HgMn3S2Te2 (R3m)

This crystal was built from CdZn3S2Te2 (R3m; itself made from ZnTe by substitution) by replacing Cd by Mg, then replacing Mg by Hg, then replacing Zn by Mn.

Quantum ESPRESSO relaxed the cell in PBEsol, with GBRV 1.5 ultrasoft PBEsol pseudopotentials, cutoffs of 45 Ry for the orbitals and 360 Ry for the density, and Gaussian smearing of 0.1 eV. That geometry also served for r2SCAN (VASP). A copy was also relaxed with the machine-learned potential MACE-MPA-0.

Computing times, on virtual CPUs of a shared Intel Xeon server
Method | k-points | One run
PBEsol (Quantum ESPRESSO) | 10×10×3 | 6.5 min on 16 CPUs
r2SCAN (VASP) | 10×10×3 | not given
HSE06 (VASP) | 6×6×2 | not given
MACE-MPA-0 | n/a | under 1 s on 1 CPU
PBEsol+DMFT (w2dynamics) | 10×10×10 | not given
One run is the wall time to compute the 8-atom cell from scratch, at fixed geometry with those k-points, plus any analysis of its bands, orbitals and charges, which differs between methods. DMFT's k-points and times are for primitive cells, which can have fewer atoms, and one run covers its bands and all the iterations of its loop.

The formation energy's elemental references include antiferromagnetic fcc Mn and the S8 molecule. The density of states is a broadened average over interpolated bands, and can be 20% or more from the value at the Fermi level itself. The spins were started parallel, and another order may lie lower.

The crystal is trigonal (R3m). Its primitive cell in fractional coordinates:
a, b, c = 4.179, 4.179, 13.985 Å; α, β, γ = 98.59°, 98.59°, 60°
S 0.183 0.183 0.549
S 0.4444 0.4444 0.3331
Mn 0.862 0.862 0.5859
Mn 0.1247 0.1247 0.3741
Mn 0.3877 0.3877 0.1632
Hg 0.627 0.627 0.8811
Te 0.9275 0.9275 0.7824
Te 0.6938 0.6938 0.0813

At 0 K, MACE-MPA-0 finds a vibration that is very soft or unstable.

Property | PBEsol | MACE-MPA-0 | r2SCAN
Formation energy (eV/atom) | −0.129 | −0.297 | n/a
Spin moment per atom (μB) | 1.82 | n/a | 1.87
Volume per atom (Å³) | 26.04 | 28.41 | n/a
Bulk modulus (GPa) | n/a | 35 | n/a
Density of states at E_F (states/eV per atom) | 0.46 | n/a | 0.21

It has no band gap in PBEsol, and the states at the Fermi level are mainly Mn d. Dynamical mean-field theory (PBEsol+DMFT in w2dynamics; U = 6 eV and J = 0.76 eV on Mn d; a static U of 3 eV on S p and 2 eV on Te p) describes the paramagnet at 600 K. Such results depend on U and J, and a gap is typically 0.6 eV off. The paramagnet is an insulator, whose states are 16% Mn d just below the gap and 88% just above. It has a gap of about 0.3 eV and unscreened d moments of up to 4.5 μB.